Crystal record: Ba6Zn2AgIn3 (Immm)

This crystal was derived from Ba2ZnIn (Fm-3m) by replacing 33.3% of the Zn by Hg in an ordered pattern, then replacing Hg by Ag.

We optimised the atoms and lattice with plane-wave r2SCAN, keeping the symmetry. For comparison we relaxed it with the hybrid HSE06, PBEsol and the machine-learned potential PET-OMat-S.

Computing times, on virtual CPUs of a shared AMD EPYC server
Method | k-points | One run
r2SCAN | 6×6×6 | 2.2 min on 2 CPUs
PBEsol | 6×6×6 | 3 min on 1 CPU
r2SCAN+SOC | 6×6×6 | 78 s on 6 CPUs
HSE06 | 6×6×6 | 2 min on 16 CPUs
PET-OMat-S | n/a | under 1 s on 1 CPU
One run is the wall time to compute the 12-atom cell from scratch, at fixed geometry with those k-points, plus any analysis of its bands, orbitals and charges, which differs between methods.

HSE06 tends to make a metal's bands too wide and its moments too large, so a GGA is often nearer to measurement. The density of states is a broadened average over interpolated bands, and can be 20% or more from the value at the Fermi level itself.

The crystal is orthorhombic (Immm). Its primitive cell in extended XYZ format, in Å:
12
Lattice="0 5.932 0 8.3296 0 0 -4.1648 -2.966 -8.9009" pbc="T T T"
Ag 0 0 0
Zn 0 0 -5.913
Zn 4.165 2.966 -2.988
In 4.165 0 0
In 4.165 0 -5.877
In 0 2.966 -3.023
Ba 2.072 2.966 0
Ba 2.09 2.966 -5.948
Ba 6.255 0 -2.953
Ba 6.258 2.966 0
Ba -2.09 2.966 -5.948
Ba 2.075 0 -2.953

Method | Formation energy (eV/atom) | Volume per atom (Å³) | Bulk modulus (GPa) | Density of states within 0.4 eV of E_F (states/eV per atom)
r2SCAN | −0.344 | 36.65 | n/a | 0.78
HSE06 | −0.303 | 37.32 | n/a | 0.72
PBEsol | −0.281 | 34.34 | n/a | 0.76
PET-OMat-S | −0.298 | 37.07 | 23 | n/a

It has no band gap in r2SCAN, and the states at the Fermi level are mainly In p. It has none in HSE06 either.

At 0 K, PET-OMat-S finds no imaginary vibration in a supercell of 48 atoms.